Relaxed structures: YAuSi

In YAuSi, a fraction x of the Si atoms was replaced by Ge. Every composition used one cell of 12 atoms with 4 of these sites, and the atoms and the lattice relaxed.

YAuSi (Cmc21), relaxed in r2SCAN (our DFT code):
{"group": "Cmc2_1", "cell": {"a": 4.253, "b": 7.348, "c": 7.945}, "sites": [["Au", "4a", 0, 0.3331, 0.2504], ["Si", "4a", 0, 0.333, 0.7433], ["Y", "4a", 0, 0, 0.9973]]}

YAuSi (Cmc21), relaxed in PBEsol (our DFT code):
{"group": "Cmc2_1", "cell": {"a": 4.274, "b": 7.393, "c": 7.546}, "sites": [["Au", "4a", 0, 0.1667, 0.7661], ["Si", "4a", 0, 0.1669, 0.2251], ["Y", "4a", 0, 0.4999, 0.4998]]}

YAuSi (Cmc21), relaxed in TM (VASP):
{"group": "Cmc2_1", "cell": {"a": 4.284, "b": 7.409, "c": 7.545}, "sites": [["Au", "4a", 0, 0.1667, 0.7613], ["Si", "4a", 0, 0.1669, 0.2301], ["Y", "4a", 0, 0.4999, 0.4997]]}

YAuSi (Cmc21), relaxed in HSE06 (our DFT code):
{"group": "Cmc2_1", "cell": {"a": 4.304, "b": 7.453, "c": 7.615}, "sites": [["Au", "4a", 0, 0.3334, 0.266], ["Si", "4a", 0, 0.3332, 0.7241], ["Y", "4a", 0, 0.0001, 0.5009]]}

YAuSi (Cmc21), relaxed in LDA (SIESTA) (doubtful: it relaxed to a cell whose proportions differ from the given one's by over 8%):
{"group": "Cmc2_1", "cell": {"a": 4.293, "b": 7.434, "c": 7.231}, "sites": [["Au", "4a", 0, 0.3334, 0.2782], ["Si", "4a", 0, 0.3333, 0.7131], ["Y", "4a", 0, 0, 0.4997]]}

Y4Au4Si3Ge (Cm), relaxed in PBEsol (our DFT code):
{"group": "Cm", "cell": {"a": 16.509, "b": 4.325, "c": 7.495, "beta": 117.0}, "sites": [["Au", "2a", 0.1139, 0.5, 0.947], ["Au", "2a", 0.1139, 0, 0.4477], ["Au", "2a", 0.3604, 0.5, 0.5191], ["Au", "2a", 0.3617, 0, 0.0358], ["Ge", "2a", 0.3943, 0, 0.7289], ["Si", "2a", 0.1411, 0, 0.8076], ["Si", "2a", 0.1415, 0.5, 0.3085], ["Si", "2a", 0.3913, 0.5, 0.2231], ["Y", "2a", 0.0002, 0, 0.0021], ["Y", "2a", 0.0002, 0.5, 0.4988], ["Y", "2a", 0.2492, 0, 0.2492], ["Y", "2a", 0.2504, 0.5, 0.7502]]}

Y2Au2SiGe (Cm), relaxed in PBEsol (our DFT code):
{"group": "Cm", "cell": {"a": 16.402, "b": 4.358, "c": 7.555, "beta": 117.38}, "sites": [["Au", "2a", 0.1385, 0, 0.7967], ["Au", "2a", 0.1411, 0.5, 0.3157], ["Au", "2a", 0.3877, 0, 0.7126], ["Au", "2a", 0.3914, 0.5, 0.2335], ["Ge", "2a", 0.1051, 0.5, 0.9407], ["Ge", "2a", 0.3561, 0, 0.0216], ["Si", "2a", 0.1069, 0, 0.4378], ["Si", "2a", 0.3561, 0.5, 0.524], ["Y", "2a", 0.0004, 0.5, 0.4992], ["Y", "2a", 0.2491, 0, 0.2474], ["Y", "2a", 0.2504, 0.5, 0.7517], ["Y", "2a", 0.4991, 0.5, 0.001]]}

Y2Au2SiGe (Cm), relaxed in SCAN+rVV10 (VASP):
{"group": "Cm", "cell": {"a": 17.166, "b": 4.26, "c": 7.374, "beta": 115.41}, "sites": [["Au", "2a", 0.1156, 0.5, 0.9433], ["Au", "2a", 0.1184, 0, 0.4582], ["Au", "2a", 0.3641, 0.5, 0.5247], ["Au", "2a", 0.3699, 0, 0.0414], ["Ge", "2a", 0.1407, 0.5, 0.3086], ["Ge", "2a", 0.39, 0, 0.7236], ["Si", "2a", 0.1328, 0, 0.7999], ["Si", "2a", 0.3836, 0.5, 0.215], ["Y", "2a", 0.0001, 0.5, 0.4975], ["Y", "2a", 0.0015, 0, 0.0043], ["Y", "2a", 0.2501, 0, 0.2434], ["Y", "2a", 0.2512, 0.5, 0.7579]]}

Y2Au2SiGe (Cm), relaxed in HSE06 (our DFT code):
{"group": "Cm", "cell": {"a": 16.612, "b": 4.383, "c": 7.599, "beta": 117.21}, "sites": [["Au", "2a", 0.1096, 0, 0.7681], ["Au", "2a", 0.1117, 0.5, 0.2862], ["Au", "2a", 0.3605, 0.5, 0.2017], ["Au", "2a", 0.3607, 0, 0.6868], ["Ge", "2a", 0.145, 0.5, 0.9793], ["Ge", "2a", 0.3953, 0, 0.0603], ["Si", "2a", 0.1436, 0, 0.476], ["Si", "2a", 0.3936, 0.5, 0.5618], ["Y", "2a", 0.0001, 0, 0.9983], ["Y", "2a", 0.249, 0, 0.2498], ["Y", "2a", 0.25, 0.5, 0.7496], ["Y", "2a", 0.4989, 0, 0.5002]]}

Y2Au2SiGe (Cm), relaxed in LDA (SIESTA):
{"group": "Cm", "cell": {"a": 16.145, "b": 4.345, "c": 7.534, "beta": 117.73}, "sites": [["Au", "2a", 0.1041, 0, 0.7619], ["Au", "2a", 0.1118, 0.5, 0.2872], ["Au", "2a", 0.3549, 0, 0.6792], ["Au", "2a", 0.3604, 0.5, 0.2032], ["Ge", "2a", 0.1451, 0.5, 0.9793], ["Ge", "2a", 0.3963, 0, 0.0594], ["Si", "2a", 0.1472, 0, 0.4799], ["Si", "2a", 0.3959, 0.5, 0.5661], ["Y", "2a", 0.0015, 0, 0.0013], ["Y", "2a", 0.2498, 0, 0.2459], ["Y", "2a", 0.2513, 0.5, 0.7554], ["Y", "2a", 0.4996, 0, 0.4993]]}

Y4Au4SiGe3 (Cm), relaxed in PBEsol (our DFT code):
{"group": "Cm", "cell": {"a": 16.353, "b": 4.387, "c": 7.603, "beta": 117.7}, "sites": [["Au", "2a", 0.1096, 0, 0.7672], ["Au", "2a", 0.1113, 0.5, 0.2867], ["Au", "2a", 0.3529, 0, 0.6858], ["Au", "2a", 0.3597, 0.5, 0.1934], ["Ge", "2a", 0.1443, 0.5, 0.9796], ["Ge", "2a", 0.3959, 0.5, 0.5639], ["Ge", "2a", 0.3967, 0, 0.0619], ["Si", "2a", 0.1456, 0, 0.477], ["Y", "2a", 0.0014, 0, 0.9998], ["Y", "2a", 0.2504, 0.5, 0.7528], ["Y", "2a", 0.2504, 0, 0.2485], ["Y", "2a", 0.5, 0, 0.5012]]}

YAuGe (Cmc21), relaxed in r2SCAN (our DFT code):
{"group": "Cmc2_1", "cell": {"a": 4.421, "b": 7.659, "c": 7.417}, "sites": [["Au", "4a", 0, 0.3334, 0.2168], ["Ge", "4a", 0, 0.3333, 0.7918], ["Y", "4a", 0, 0.0001, 0.0004]]}

YAuGe (Cmc21), relaxed in PBEsol (our DFT code):
{"group": "Cmc2_1", "cell": {"a": 4.412, "b": 7.644, "c": 7.219}, "sites": [["Au", "4a", 0, 0.3334, 0.2141], ["Ge", "4a", 0, 0.3334, 0.7933], ["Y", "4a", 0, 0.0002, 0.0016]]}

YAuGe (Cmc21), relaxed in HSE06 (our DFT code):
{"group": "Cmc2_1", "cell": {"a": 4.439, "b": 7.688, "c": 7.32}, "sites": [["Au", "4a", 0, 0.3333, 0.2858], ["Ge", "4a", 0, 0.3334, 0.7055], ["Y", "4a", 0, 0, 0.9997]]}
